Trigonal CaMnF2I2 from first principles

CaMnF2I2 was derived from CaCdF2I2 (R-3m; itself made from CdF2 by substitution) by replacing Cd by Hg, then replacing Hg by Mn.

Structure relaxed by PBE in the program VASP. Also run on that structure: r2SCAN (VASP). Relaxed separately: the machine-learned potential PET-OMat-S.

Computing times, on virtual CPUs of a shared server
Method | k-points | One run
PBE (VASP) | 5×5×5 | 5.8 min on 2 CPUs
r2SCAN (VASP) | 5×5×5 | 24 min on 2 CPUs
PET-OMat-S | n/a | under 1 s on 1 CPU
One run is the wall time to compute the 6-atom cell from scratch, at fixed geometry with those k-points, plus any analysis of its bands, orbitals and charges, which differs between methods.

A machine-learned potential finds that this structure, once disturbed, distorts and gains at least 404 meV per atom. Spin-orbit coupling is left out of the properties listed below, though the crystal holds I. The formation energy's elemental references include the I2 molecule and antiferromagnetic fcc Mn. The spins were started parallel, and another order may lie lower.

{"space_group": "R-3m (No. 166, hexagonal axes)", "abc_angstrom": [5.872, 5.872, 20.581], "angles": [90, 90, 120], "sites": [["F", "6c", 0, 0, 0.3975], ["Ca", "3b", 0, 0, 0.5], ["Mn", "3a", 0, 0, 0], ["I", "6c", 0, 0, 0.124]]}

Property | Method and value
Band gap (eV) | PBE gives 1.71, r2SCAN gives 2.65
Formation energy (eV/atom) | PBE gives −1.627
Spin moment per atom (μB) | PBE gives 0.83, r2SCAN gives 0.83
Volume per atom (Å³) | PBE gives 34.14, PET-OMat-S gives 34.47

In PBE the valence edge is mainly I p; the conduction edge is mainly Mn d.

At 0 K, PET-OMat-S finds it unstable against strain.